Relaxed structures: Ga2PAs

In Ga2PAs, every P atom was replaced by N or Bi. Each began in the structure of Ga2PAs, and the atoms and the lattice relaxed within its symmetry.

Ga2PAs (R3m), relaxed in LDA (GPAW):
{"group": "R3m", "cell": {"a": 3.912, "c": 19.172}, "sites": [["As", "3a", 0, 0, 0.6223], ["Ga", "3a", 0, 0, 0.4952], ["Ga", "3a", 0, 0, 0.9998], ["P", "3a", 0, 0, 0.1227]]}

Ga2PAs (R3m), relaxed in mBEEF (VASP):
{"group": "R3m", "cell": {"a": 3.931, "c": 19.395}, "sites": [["As", "3a", 0, 0, 0.3781], ["Ga", "3a", 0, 0, 0.5042], ["Ga", "3a", 0, 0, 0.9996], ["P", "3a", 0, 0, 0.8781]]}

Ga2NAs (R3m), relaxed in r2SCAN (VASP):
{"group": "R3m", "cell": {"a": 3.597, "c": 17.965}, "sites": [["As", "3a", 0, 0, 0.3795], ["Ga", "3a", 0, 0, 0.5153], ["Ga", "3a", 0, 0, 0.9869], ["N", "3a", 0, 0, 0.8783]]}

Ga2NAs (R3m), relaxed in LDA (GPAW):
{"group": "R3m", "cell": {"a": 3.555, "c": 18.056}, "sites": [["As", "3a", 0, 0, 0.6193], ["Ga", "3a", 0, 0, 0.0141], ["Ga", "3a", 0, 0, 0.4839], ["N", "3a", 0, 0, 0.1227]]}

Ga2NAs (R3m), relaxed in mBEEF (VASP):
{"group": "R3m", "cell": {"a": 3.618, "c": 17.925}, "sites": [["As", "3a", 0, 0, 0.6212], ["Ga", "3a", 0, 0, 0.013], ["Ga", "3a", 0, 0, 0.4845], ["N", "3a", 0, 0, 0.1213]]}

Ga2NAs (R3m), relaxed in WC (SIESTA):
{"group": "R3m", "cell": {"a": 3.604, "c": 18.192}, "sites": [["As", "3a", 0, 0, 0.6198], ["Ga", "3a", 0, 0, 0.0143], ["Ga", "3a", 0, 0, 0.4837], ["N", "3a", 0, 0, 0.1221]]}

Ga2BiAs (R3m), relaxed in LDA (GPAW):
{"group": "R3m", "cell": {"a": 4.197, "c": 20.7}, "sites": [["As", "3a", 0, 0, 0.6227], ["Bi", "3a", 0, 0, 0.1215], ["Ga", "3a", 0, 0, 0.5048], ["Ga", "3a", 0, 0, 0.9909]]}
